TaVCo2Ni2Si6 (Pm)

TaVCo2Ni2Si6 was derived from TaCoNiSi3 (R3m; itself made from NiSi2 by substitution) by making a 1 + 1 superlattice of Ta and V (10-10) planes (on the ordered crystal's own axes).

Method
We optimised the atoms and lattice with plane-wave r2SCAN in VASP, keeping the symmetry. We then ran the hybrid HSE06 (VASP) on the result. For comparison we relaxed it with PBEsol (VASP) and the machine-learned potential SevenNet-l3i5.

Computing times, on virtual CPUs of a shared Intel Xeon server
Method | k-points | One run
r2SCAN (VASP) | 9×5×5 | not given
r2SCAN (GPAW) | 9×5×5 | 10 min on 8 CPUs
PBEsol (VASP) | 9×5×5 | not given
mBEEF (VASP) | 9×5×5 | not given
r2SCAN (VASP, second run) | 9×5×5 | not given
HSE06 (VASP) | 5×3×3 | not given
SevenNet-l3i5 | n/a | under 1 s on 1 CPU
One run is the wall time to compute the 12-atom cell from scratch, at fixed geometry with those k-points, plus any analysis of its bands, orbitals and charges, which differs between methods.

The properties listed below are for a state with no moment on Co or Ni.

Structure
data_TaVCo2Ni2Si6
_symmetry_space_group_name_H-M 'Pm'
_symmetry_Int_Tables_number 6
_cell_length_a 6.617
_cell_length_b 3.82
_cell_length_c 6.747
_cell_angle_alpha 90
_cell_angle_beta 109.05
_cell_angle_gamma 90
loop_
_atom_site_label
_atom_site_fract_x
_atom_site_fract_y
_atom_site_fract_z
Si1 0.622 0 0.8676
Si2 0.1228 0.5 0.8666
Si3 0.8794 0 0.6279
Si4 0.3732 0.5 0.6274
Si5 0.3694 0 0.1228
Si6 0.8803 0.5 0.1258
Co1 0.4947 0 0.5058
Co2 0.0072 0.5 0.5029
Ni1 0.9989 0 0.9964
Ni2 0.4974 0.5 0.9933
V1 0.1285 0 0.384
Ta1 0.6263 0.5 0.3794

Properties
Method | Band gap (eV) | Formation energy (eV/atom) | Volume per atom (Å³) | Bulk modulus (GPa)
r2SCAN | 0.11 | −0.426 | 13.43 | n/a
HSE06 | 0.23 | n/a | n/a | n/a
PBEsol | 0.02 | −0.513 | 13.37 | n/a
SevenNet-l3i5 | n/a | −0.424 | 13.68 | 176

Stability
At 0 K, SevenNet-l3i5 finds no imaginary vibration in a supercell of 48 atoms.